Relaxed structures: NbC

In NbC, every Nb atom was replaced by Ti, Zr, In or Ta. Each began in the structure of NbC, and the atoms and the lattice relaxed within its symmetry.

InC (Fm-3m), relaxed in PBEsol (VASP):
{"group": "Fm-3m", "cell": {"a": 4.767}, "sites": [["C", "4a", 0, 0, 0], ["In", "4b", 0, 0, 0.5]]}
